Relaxed structures: Zr4Ni2N

In Zr4Ni2N, one Zr atom in 16 (6-fold site) was replaced by Ti or Sn. All runs used one cell of 28 atoms, in which the atoms and the lattice relaxed.

Zr4Ni2N (Fd-3m), relaxed in r2SCAN (VASP):
{"group": "Fd-3m", "origin": 2, "cell": {"a": 12.185}, "sites": [["N", "16d", 0, 0, 0.5], ["Ni", "32e", 0.0341, 0.0341, 0.2159], ["Zr", "16c", 0, 0, 0], ["Zr", "48f", 0.0585, 0.375, 0.875]]}

Zr4Ni2N (Fd-3m), relaxed in PBEsol (VASP):
{"group": "Fd-3m", "origin": 2, "cell": {"a": 12.074}, "sites": [["N", "16d", 0, 0, 0.5], ["Ni", "32e", 0.0362, 0.0362, 0.2138], ["Zr", "16c", 0, 0, 0], ["Zr", "48f", 0.0583, 0.375, 0.875]]}

Ti substituting for Zr (6-fold site) in Zr4Ni2N (Fd-3m), 1 in 16, relaxed in r2SCAN (VASP):
{"group": "R-3m", "cell": {"a": 8.534, "c": 21.194}, "sites": [["N", "3a", 0, 0, 0], ["N", "9d", 0, 0.5, 0.5], ["Ni", "6c", 0, 0, 0.2821], ["Ni", "18h", 0.1087, 0.5544, 0.2585], ["Ti", "3b", 0, 0, 0.5], ["Zr", "9e", 0, 0.5, 0], ["Zr", "18h", 0.0851, 0.5425, 0.8529], ["Zr", "18h", 0.0885, 0.5443, 0.6026]]}

Ti substituting for Zr (6-fold site) in Zr4Ni2N (Fd-3m), 1 in 16, relaxed in PBEsol (VASP):
{"group": "R-3m", "cell": {"a": 8.466, "c": 20.976}, "sites": [["N", "3a", 0, 0, 0], ["N", "9d", 0, 0.5, 0.5], ["Ni", "6c", 0, 0, 0.2838], ["Ni", "18h", 0.1095, 0.219, 0.5923], ["Ti", "3b", 0, 0, 0.5], ["Zr", "9e", 0, 0.5, 0], ["Zr", "18h", 0.0849, 0.5424, 0.8528], ["Zr", "18h", 0.0888, 0.5444, 0.6025]]}

Sn substituting for Zr (6-fold site) in Zr4Ni2N (Fd-3m), 1 in 16, relaxed in r2SCAN (VASP):
{"group": "R-3m", "cell": {"a": 8.563, "c": 21.242}, "sites": [["N", "3a", 0, 0, 0], ["N", "9d", 0, 0.5, 0.5], ["Ni", "6c", 0, 0, 0.2831], ["Ni", "18h", 0.093, 0.5465, 0.2617], ["Sn", "3b", 0, 0, 0.5], ["Zr", "9e", 0, 0.5, 0], ["Zr", "18h", 0.0859, 0.543, 0.8529], ["Zr", "18h", 0.0882, 0.5441, 0.6027]]}

Sn substituting for Zr (6-fold site) in Zr4Ni2N (Fd-3m), 1 in 16, relaxed in PBEsol (VASP):
{"group": "R-3m", "cell": {"a": 8.498, "c": 21.005}, "sites": [["N", "3a", 0, 0, 0], ["N", "9d", 0, 0.5, 0.5], ["Ni", "6c", 0, 0, 0.2853], ["Ni", "18h", 0.0978, 0.5489, 0.2623], ["Sn", "3b", 0, 0, 0.5], ["Zr", "9e", 0, 0.5, 0], ["Zr", "18h", 0.086, 0.543, 0.8528], ["Zr", "18h", 0.0887, 0.5443, 0.6026]]}
